Orthorhombic NiAlO4 from first principles

NiAlO4 was derived from PtAlO4 (I41md) by rearranging the Al and Pt atoms into a pattern of space group Pmmm, then replacing Pt by Ni.

How was it computed?
We optimised the atoms and lattice with plane-wave r2SCAN in VASP, keeping the symmetry. For comparison we relaxed it with PBEsol (VASP) and the machine-learned potential MACE-MPA-0.

Computing times, on virtual CPUs of a shared Intel Xeon server
Method | k-points | One run
r2SCAN (VASP) | 10×5×5 | not given
r2SCAN (GPAW) | 10×5×5 | 18 min on 8 CPUs
PBEsol (VASP) | 10×5×5 | not given
r2SCAN+SOC (VASP) | 10×5×5 | not given
MACE-MPA-0 | n/a | under 1 s on 1 CPU
PBEsol+DMFT (w2dynamics) | 12×6×6 | not given
One run is the wall time to compute the 12-atom cell from scratch, at fixed geometry with those k-points, plus any analysis of its bands, orbitals and charges, which differs between methods. DMFT's k-points and times are for primitive cells, which can have fewer atoms, and one run covers its bands and all the iterations of its loop.

A machine-learned potential finds that this structure, once disturbed, distorts and gains at least 21 meV per atom. r2SCAN tends to overstate a metal's moments. r2SCAN often misses the gap of magnetic compounds like this one. The density of states is a broadened average over interpolated bands, and can be 20% or more from the value at the Fermi level itself. The spins were started parallel, and another order may lie lower.

Where are the atoms?
The crystal is orthorhombic (Pmmm). Its primitive cell in extended XYZ format, in Å:
12
Lattice="0 0 -2.8579 0 6.1121 0 6.1183 0 0" pbc="T T T"
O 0 1.82 -1.408
O 3.059 4.897 -1.408
O 1.228 6.089 -2.837
O 4.235 3.033 -2.837
O 0 4.247 -1.408
O 3.059 1.17 -1.408
O 4.891 6.089 -2.837
O 1.883 3.033 -2.837
Al 0 6.089 -1.408
Al 0 3.033 -2.837
Ni 3.059 3.033 -1.408
Ni 3.059 6.089 -2.837

What is known of its stability?
At 0 K, PBEsol finds a vibration that is very soft or unstable.

What does the calculation predict?
Formation energy (eV/atom): r2SCAN gives −1.640, PBEsol gives −1.500
Spin moment per atom (μB): r2SCAN gives 0.19, PBEsol gives 0.21
Volume per atom (Å³): r2SCAN gives 8.91, PBEsol gives 8.93, MACE-MPA-0 gives 9.23
Density of states within 0.4 eV of E_F (states/eV per atom): r2SCAN gives 0.48, PBEsol gives 0.61

It has no band gap in r2SCAN, and the states at the Fermi level are mainly O p and Ni d. The hybrid HSE06 in the program VASP has no result, as it failed a test of convergence. Dynamical mean-field theory (PBEsol+DMFT in w2dynamics; U = 8.9 eV and J = 0.93 eV on Ni d; a static U of 8 eV on O p) describes the paramagnet at 600 K. Such results depend on U and J, and some true Mott insulators stay metals. The paramagnet is a Fermi liquid. It has a mass enhancement of 1.0 and no large unscreened d moment.